Relaxed structures: Ag3Cu3P2S8

In Ag3Cu3P2S8, every Ag atom was replaced by Li, Na or Au. Each began in the structure of Ag3Cu3P2S8, and the atoms and the lattice relaxed within its symmetry.

Ag3Cu3P2S8 (P1), relaxed in HSE06 (VASP):
16
Lattice="6.29 -0.0064 -0.0032 0.0469 6.4182 -0.0078 0.0432 0.0526 7.7476" pbc="T T T"
S 2.504 0.251 -0.002
P 3.117 2.232 0.003
S 5.151 2.327 0.088
S 2.34 3.211 1.645
Cu 0.053 3.109 1.908
Cu 3.159 5.426 1.885
S 5.48 5.252 2.159
S 5.632 1.797 3.684
Ag 3.08 1.923 3.804
S 2.007 6.03 3.831
P 6.239 6.256 3.794
S 5.457 5.458 5.507
Ag 0.085 3.074 5.72
Cu 3.142 5.548 5.81
S 2.565 3.24 6.036
Ag 6.307 0.072 7.739

Ag3Cu3P2S8 (P1), relaxed in PBEsol (VASP):
16
Lattice="6.2047 -0.0063 -0.0017 0.0463 6.3251 -0.0063 0.0445 0.0535 7.5724" pbc="T T T"
S 2.45 0.174 0.001
P 3.072 2.182 0
S 5.124 2.276 0.087
S 2.279 3.189 1.658
Cu 0.044 3.086 1.869
Cu 3.12 5.323 1.852
S 5.381 5.164 2.059
S 5.524 1.834 3.609
Ag 3.036 1.897 3.702
S 2.034 5.959 3.749
P 6.153 6.185 3.715
S 5.366 5.367 5.444
Ag 0.106 3.054 5.597
Cu 3.11 5.441 5.679
S 2.53 3.212 5.835
Ag 6.239 0.073 7.568

Li3Cu3P2S8 (P1), relaxed in PBEsol (VASP):
16
Lattice="6.0359 -0.0128 -0.008 0.0382 6.2399 -0.0232 0.0357 0.0326 7.598" pbc="T T T"
Li 5.937 0.01 -0.005
S 5.052 2.227 0.006
S 2.268 3.103 1.663
Cu 3.032 5.254 1.817
Cu 0.032 2.999 1.869
S 5.278 5.111 2.044
S 5.357 1.825 3.659
S 2.046 5.941 3.74
P 6.002 6.104 3.717
Li 2.931 1.923 3.75
S 5.267 5.253 5.438
Li 6.025 3.003 5.588
Cu 3.02 5.293 5.678
S 2.363 3.112 5.872
S 2.375 0.186 7.58
P 3.03 2.163 7.575

Li3Cu3P2S8 (P1), relaxed in r2SCAN (VASP):
16
Lattice="6.0744 -0.0196 -0.0055 0.0316 6.2853 -0.0201 0.0391 0.0368 7.6275" pbc="T T T"
S 5.058 2.226 0.009
S 2.282 3.111 1.659
Cu 3.052 5.285 1.842
Cu 6.097 3.004 1.871
S 5.321 5.161 2.062
S 5.399 1.813 3.686
P 6.039 6.144 3.735
Li 2.963 1.956 3.766
S 2.037 6.011 3.763
S 5.303 5.278 5.441
Li 6.07 3.008 5.618
Cu 3.033 5.328 5.713
S 2.378 3.122 5.913
Li 6.008 0.043 7.595
S 2.391 0.21 7.617
P 3.047 2.177 7.609

Na3Cu3P2S8 (P1), relaxed in PBEsol (VASP):
16
Lattice="6.103 0.1377 -0.0259 0.1922 6.2069 -0.015 0.0164 0.0431 8.3834" pbc="T T T"
S 2.639 0.248 0.004
P 3.176 2.286 -0.015
S 5.215 2.459 0.091
Na 6.213 6.008 0.157
S 2.359 3.249 1.632
Cu 0.175 2.98 1.944
Cu 3.103 5.386 2.042
S 5.305 5.071 2.563
S 5.659 1.946 3.733
Na 2.854 1.993 4.067
P 6.182 6.168 4.082
S 2.119 5.555 4.16
S 5.356 5.78 5.917
Na 5.941 3.136 6.05
Cu 3.129 5.428 6.294
S 2.574 3.216 6.614

Na3Cu3P2S8 (P1), relaxed in r2SCAN (VASP):
16
Lattice="6.1264 0.1126 -0.0255 0.1671 6.2251 -0.0142 0.017 0.0443 8.4607" pbc="T T T"
S 2.63 0.245 0.005
P 3.165 2.269 -0.007
S 5.196 2.442 0.119
Na 6.185 6.013 0.093
S 2.338 3.233 1.621
Cu 0.136 2.976 1.999
Cu 3.11 5.39 2.076
S 5.347 5.12 2.552
S 5.668 1.928 3.819
Na 2.846 2.067 4.094
P 6.191 6.169 4.11
S 2.105 5.63 4.194
S 5.379 5.69 5.922
Na 5.994 3.062 6.157
Cu 3.124 5.427 6.356
S 2.58 3.184 6.695

Au3Cu3P2S8 (P1), relaxed in PBEsol (VASP):
16
Lattice="6.0507 0.1889 -0.0673 0.243 6.2524 -0.0529 -0.0354 -0.003 7.996" pbc="T T T"
S 5.206 2.51 -0.033
Au 0.341 0.239 0.895
S 2.237 3.374 1.515
Cu 3.073 5.491 1.895
Cu 5.981 3.049 2.071
S 5.347 5.258 2.197
Au 2.292 1.686 3.098
S 5.074 1.949 3.857
S 2.127 5.831 4.003
P 6.031 6.227 3.964
Au 0.599 2.72 5.336
S 5.461 5.407 5.698
Cu 3.224 5.477 5.934
S 2.688 3.256 6.135
S 2.476 0.316 7.893
P 3.141 2.337 7.919

Au3Cu3P2S8 (P1), relaxed in r2SCAN (VASP):
16
Lattice="6.1419 0.1543 -0.0538 0.2089 6.3184 -0.0457 -0.0165 0.0071 8.1634" pbc="T T T"
S 5.206 2.519 0.036
Au 0.454 0.08 0.913
S 2.269 3.355 1.579
Cu 3.106 5.512 1.932
Cu 6.016 3.079 2.111
S 5.39 5.335 2.282
Au 2.337 1.632 3.13
S 5.24 1.96 3.96
S 2.081 5.877 4.093
P 6.078 6.285 4.062
Au 0.699 2.662 5.47
S 5.457 5.471 5.754
Cu 3.208 5.595 6.043
S 2.696 3.34 6.368
S 2.537 0.366 8.039
P 3.189 2.395 8.116

Au3Cu3P2S8 (P1), held on the lattice of Ag3Cu3P2S8, relaxed in HSE06 (VASP):
16
Lattice="6.2903 -0.0062 -0.0032 0.0471 6.418 -0.0082 0.0432 0.0521 7.7477" pbc="T T T"
S 2.446 0.286 0.018
P 3.088 2.271 0.1
Au 0.085 0.384 0.467
S 2.298 3.199 1.775
Cu 6.263 3.063 1.851
Cu 3.101 5.433 1.89
S 5.425 5.257 2.118
Au 3.061 1.624 3.567
S 5.492 1.79 3.682
S 1.915 5.952 3.847
P 6.123 6.193 3.834
Au 0.651 2.659 5.262
S 5.435 5.405 5.519
Cu 3.192 5.815 5.763
S 2.585 3.409 6.206
S 5.161 2.462 7.711

Au3Cu3P2S8 (P1), held on the lattice of Ag3Cu3P2S8, relaxed in PBEsol (VASP):
16
Lattice="6.2047 -0.0063 -0.0017 0.0463 6.3251 -0.0063 0.0445 0.0536 7.5725" pbc="T T T"
S 2.413 0.192 0.003
P 3.054 2.211 0.109
Au 0.068 0.334 0.395
Cu 6.166 2.991 1.79
S 2.232 3.136 1.799
Cu 3.057 5.283 1.818
S 5.32 5.132 2.02
S 5.367 1.83 3.584
Au 2.983 1.698 3.748
S 1.939 5.853 3.715
P 6.043 6.107 3.745
Au 0.629 2.684 5.137
S 5.383 5.338 5.479
Cu 3.184 5.779 5.575
S 2.579 3.421 6.035
S 5.151 2.427 7.474

Au3Cu3P2S8 (P1), held on the lattice of Ag3Cu3P2S8, relaxed in r2SCAN (VASP):
16
Lattice="6.2581 0.0018 0.0027 0.055 6.3591 -0.0008 0.0504 0.0605 7.6899" pbc="T T T"
S 2.455 0.247 0.002
P 3.084 2.261 0.114
Au 0.119 0.344 0.459
Cu 6.226 3.037 1.83
S 2.265 3.164 1.803
Cu 3.07 5.354 1.866
S 5.361 5.19 2.09
S 5.46 1.829 3.646
Au 3.062 1.621 3.69
S 1.921 5.866 3.797
P 6.087 6.135 3.813
Au 0.696 2.651 5.194
S 5.404 5.378 5.52
Cu 3.194 5.841 5.671
S 2.577 3.459 6.184
S 5.171 2.452 7.645
